Relaxed structures: BaTa2O6

The amount of Ru in BaTa2O6 was varied, by putting it in place of one Ta atom in cells of 27 and 18 atoms. In each cell the atoms and the lattice relaxed.

BaTa2O6 (P-31m), relaxed in vdW-DF2 (SIESTA):
{"group": "P-31m", "cell": {"a": 5.471, "c": 5.733}, "sites": [["Ba", "1a", 0, 0, 0], ["O", "6k", 0, 0.3962, 0.3015], ["Ta", "2d", "1/3", "2/3", 0.5]]}

Ru substituting for Ta in BaTa2O6 (P-31m), 16.7% Ru, spin-polarized, relaxed in HSE06 (VASP):
{"group": "R32", "cell": {"a": 9.213, "c": 17.116}, "sites": [["Ba", "9e", 0, 0.6714, 0.5], ["O", "18f", 0.0648, 0.2, 0.3989], ["O", "18f", 0.0698, 0.2028, 0.7328], ["O", "18f", 0.0807, 0.202, 0.0622], ["Ru", "3a", 0, 0, 0], ["Ta", "6c", 0, 0, 0.3322], ["Ta", "9d", 0, 0.3295, 0]]}

Ru substituting for Ta in BaTa2O6 (P-31m), 16.7% Ru, spin-polarized, relaxed in PBEsol (VASP):
{"group": "R32", "cell": {"a": 9.204, "c": 16.904}, "sites": [["Ba", "9e", 0, 0.6725, 0.5], ["O", "18f", 0.0652, 0.2001, 0.4001], ["O", "18f", 0.0709, 0.2034, 0.7344], ["O", "18f", 0.0824, 0.203, 0.0632], ["Ru", "3a", 0, 0, 0], ["Ta", "6c", 0, 0, 0.3317], ["Ta", "9d", 0, 0.3296, 0]]}

Ru substituting for Ta in BaTa2O6 (P-31m), 16.7% Ru, spin-polarized, relaxed in r2SCAN (VASP):
{"group": "R32", "cell": {"a": 9.242, "c": 17.06}, "sites": [["Ba", "9d", 0, 0.6723, 0], ["O", "18f", 0.0642, 0.1995, 0.8993], ["O", "18f", 0.0692, 0.2026, 0.2337], ["O", "18f", 0.0811, 0.2027, 0.5628], ["Ru", "3b", 0, 0, 0.5], ["Ta", "6c", 0, 0, 0.1682], ["Ta", "9e", 0, 0.3298, 0.5]]}

Ru substituting for Ta in BaTa2O6 (P-31m), 16.7% Ru, spin-polarized, relaxed in vdW-DF2 (SIESTA):
{"group": "R32", "cell": {"a": 9.453, "c": 17.219}, "sites": [["Ba", "9e", 0, 0.6685, 0.5], ["O", "18f", 0.0658, 0.1998, 0.3997], ["O", "18f", 0.0678, 0.2014, 0.7338], ["O", "18f", 0.0778, 0.2038, 0.0642], ["Ru", "3a", 0, 0, 0], ["Ta", "6c", 0, 0, 0.3325], ["Ta", "9d", 0, 0.3315, 0]]}

Ru substituting for Ta in BaTa2O6 (P-31m), 25% Ru, spin-polarized, relaxed in HSE06 (VASP):
{"group": "P312", "cell": {"a": 5.308, "c": 11.42}, "sites": [["Ba", "2g", 0, 0, 0.249], ["O", "6l", 0.0055, 0.3903, 0.9048], ["O", "6l", 0.3923, 0, 0.4021], ["Ru", "1c", "1/3", "2/3", 0], ["Ta", "1d", "1/3", "2/3", 0.5], ["Ta", "1e", "2/3", "1/3", 0], ["Ta", "1f", "2/3", "1/3", 0.5]]}

Ru substituting for Ta in BaTa2O6 (P-31m), 25% Ru, spin-polarized, relaxed in PBEsol (VASP):
{"group": "P312", "cell": {"a": 5.303, "c": 11.297}, "sites": [["Ba", "2g", 0, 0, 0.2491], ["O", "6l", 0.0051, 0.388, 0.9031], ["O", "6l", 0.3907, 0, 0.4004], ["Ru", "1c", "1/3", "2/3", 0], ["Ta", "1d", "1/3", "2/3", 0.5], ["Ta", "1e", "2/3", "1/3", 0], ["Ta", "1f", "2/3", "1/3", 0.5]]}

Ru substituting for Ta in BaTa2O6 (P-31m), 25% Ru, spin-polarized, relaxed in r2SCAN (VASP):
{"group": "P312", "cell": {"a": 5.325, "c": 11.398}, "sites": [["Ba", "2g", 0, 0, 0.2493], ["O", "6l", 0.0045, 0.3896, 0.9038], ["O", "6l", 0.393, 0, 0.4013], ["Ru", "1c", "1/3", "2/3", 0], ["Ta", "1d", "1/3", "2/3", 0.5], ["Ta", "1e", "2/3", "1/3", 0], ["Ta", "1f", "2/3", "1/3", 0.5]]}

Ru substituting for Ta in BaTa2O6 (P-31m), 25% Ru, spin-polarized, relaxed in vdW-DF2 (SIESTA):
{"group": "P312", "cell": {"a": 5.45, "c": 11.503}, "sites": [["Ba", "2g", 0, 0, 0.2498], ["O", "6l", 0.001, 0.3893, 0.9021], ["O", "6l", 0.3959, 0, 0.4007], ["Ru", "1c", "1/3", "2/3", 0], ["Ta", "1d", "1/3", "2/3", 0.5], ["Ta", "1e", "2/3", "1/3", 0], ["Ta", "1f", "2/3", "1/3", 0.5]]}
